Relaxed structures: Sn

A uniaxial stress strained pure Sn along [100]. Positive strain is tensile. The atoms and the rest of the lattice relaxed, so that the only stress is the imposed one.

Sn (I41/amd), relaxed in TPSS (VASP):
{"group": "I4_1/amd", "origin": 2, "cell": {"a": 5.873, "c": 3.2}, "sites": [["Sn", "4a", 0, 0.25, 0.875]]}

Sn (I41/amd), relaxed in TM (VASP):
{"group": "I4_1/amd", "origin": 2, "cell": {"a": 5.778, "c": 3.13}, "sites": [["Sn", "4a", 0, 0.25, 0.875]]}

Sn (I41/amd), relaxed in HSE12s (our DFT code):
{"group": "I4_1/amd", "origin": 2, "cell": {"a": 5.881, "c": 3.159}, "sites": [["Sn", "4a", 0, 0.25, 0.875]]}

Sn (I41/amd), -1.2% uniaxial strain along [100], relaxed in r2SCAN (our DFT code):
{"group": "Imma", "cell": {"a": 5.804, "b": 5.932, "c": 3.195}, "sites": [["Sn", "4e", 0, 0.25, 0.1066]]}

Sn (I41/amd), -1.2% uniaxial strain along [100], relaxed in PBEsol (our DFT code):
{"group": "Imma", "cell": {"a": 5.758, "b": 5.902, "c": 3.164}, "sites": [["Sn", "4e", 0, 0.25, 0.1]]}

Sn (I41/amd), -1.2% uniaxial strain along [100], relaxed in TPSS (VASP):
{"group": "Imma", "cell": {"a": 5.803, "b": 5.959, "c": 3.198}, "sites": [["Sn", "4e", 0, 0.25, 0.0972]]}

Sn (I41/amd), -1.2% uniaxial strain along [100], relaxed in HSE06 (our DFT code):
{"group": "Imma", "cell": {"a": 5.812, "b": 5.919, "c": 3.162}, "sites": [["Sn", "4e", 0, 0.25, 0.1126]]}

Sn (I41/amd), -1.2% uniaxial strain along [100], relaxed in HSE12s (our DFT code):
{"group": "Imma", "cell": {"a": 5.809, "b": 5.889, "c": 3.179}, "sites": [["Sn", "4e", 0, 0.25, 0.1164]]}

Sn (I41/amd), -2.4% uniaxial strain along [100], relaxed in r2SCAN (our DFT code):
{"group": "Imma", "cell": {"a": 5.734, "b": 5.97, "c": 3.207}, "sites": [["Sn", "4e", 0, 0.25, 0.09]]}

Sn (I41/amd), -2.4% uniaxial strain along [100], relaxed in PBEsol (our DFT code):
{"group": "Imma", "cell": {"a": 5.688, "b": 5.958, "c": 3.173}, "sites": [["Sn", "4e", 0, 0.25, 0.0758]]}

Sn (I41/amd), -2.4% uniaxial strain along [100], relaxed in TPSS (VASP):
{"group": "Imma", "cell": {"a": 5.732, "b": 6.012, "c": 3.205}, "sites": [["Sn", "4e", 0, 0.25, 0.0751]]}

Sn (I41/amd), -2.4% uniaxial strain along [100], relaxed in HSE06 (our DFT code):
{"group": "Imma", "cell": {"a": 5.742, "b": 5.947, "c": 3.17}, "sites": [["Sn", "4e", 0, 0.25, 0.0986]]}

Sn (I41/amd), -2.4% uniaxial strain along [100], relaxed in HSE12s (our DFT code):
{"group": "Imma", "cell": {"a": 5.739, "b": 5.909, "c": 3.19}, "sites": [["Sn", "4e", 0, 0.25, 0.1034]]}

Sn (I41/amd), -3.6% uniaxial strain along [100], relaxed in r2SCAN (our DFT code):
{"group": "Imma", "cell": {"a": 5.663, "b": 6.005, "c": 3.22}, "sites": [["Sn", "4e", 0, 0.25, 0.0734]]}

Sn (I41/amd), -3.6% uniaxial strain along [100], relaxed in PBEsol (our DFT code):
{"group": "Imma", "cell": {"a": 5.619, "b": 5.99, "c": 3.184}, "sites": [["Sn", "4e", 0, 0.25, 0.0594]]}

Sn (I41/amd), -3.6% uniaxial strain along [100], relaxed in optB86b-vdW (VASP):
{"group": "Imma", "cell": {"a": 5.672, "b": 6.054, "c": 3.219}, "sites": [["Sn", "4e", 0, 0.25, 0.057]]}

Sn (I41/amd), -3.6% uniaxial strain along [100], relaxed in TPSS (VASP):
{"group": "Imma", "cell": {"a": 5.662, "b": 6.056, "c": 3.217}, "sites": [["Sn", "4e", 0, 0.25, 0.0526]]}

Sn (I41/amd), -3.6% uniaxial strain along [100], relaxed in TM (VASP):
{"group": "Imma", "cell": {"a": 5.57, "b": 5.941, "c": 3.16}, "sites": [["Sn", "4e", 0, 0.25, 0.0631]]}

Sn (I41/amd), -3.6% uniaxial strain along [100], relaxed in HSE06 (our DFT code):
{"group": "Imma", "cell": {"a": 5.671, "b": 5.962, "c": 3.202}, "sites": [["Sn", "4e", 0, 0.25, 0.0827]]}

Sn (I41/amd), -3.6% uniaxial strain along [100], relaxed in HSE12s (our DFT code):
{"group": "Imma", "cell": {"a": 5.668, "b": 5.951, "c": 3.203}, "sites": [["Sn", "4e", 0, 0.25, 0.0855]]}

Sn (I41/amd), -3.6% uniaxial strain along [100], other dimensions held, relaxed in r2SCAN (our DFT code):
{"group": "Imma", "cell": {"a": 5.663, "b": 5.875, "c": 3.195}, "sites": [["Sn", "4e", 0, 0.25, 0.0916]]}

Sn (I41/amd), -3.6% uniaxial strain along [100], other dimensions held, relaxed in PBEsol (our DFT code):
{"group": "Imma", "cell": {"a": 5.619, "b": 5.828, "c": 3.162}, "sites": [["Sn", "4e", 0, 0.25, 0.086]]}

Sn (I41/amd), -3.6% uniaxial strain along [100], other dimensions held, relaxed in TPSS (VASP):
{"group": "Imma", "cell": {"a": 5.662, "b": 5.873, "c": 3.2}, "sites": [["Sn", "4e", 0, 0.25, 0.0861]]}

Sn (I41/amd), -3.6% uniaxial strain along [100], other dimensions held, relaxed in TM (VASP):
{"group": "Imma", "cell": {"a": 5.57, "b": 5.778, "c": 3.13}, "sites": [["Sn", "4e", 0, 0.25, 0.0659]]}

Sn (I41/amd), -3.6% uniaxial strain along [100], other dimensions held, relaxed in HSE06 (our DFT code):
{"group": "Imma", "cell": {"a": 5.671, "b": 5.883, "c": 3.159}, "sites": [["Sn", "4e", 0, 0.25, 0.0963]]}

Sn (I41/amd), -3.6% uniaxial strain along [100], other dimensions held, relaxed in HSE12s (our DFT code):
{"group": "Imma", "cell": {"a": 5.668, "b": 5.88, "c": 3.16}, "sites": [["Sn", "4e", 0, 0.25, 0.097]]}
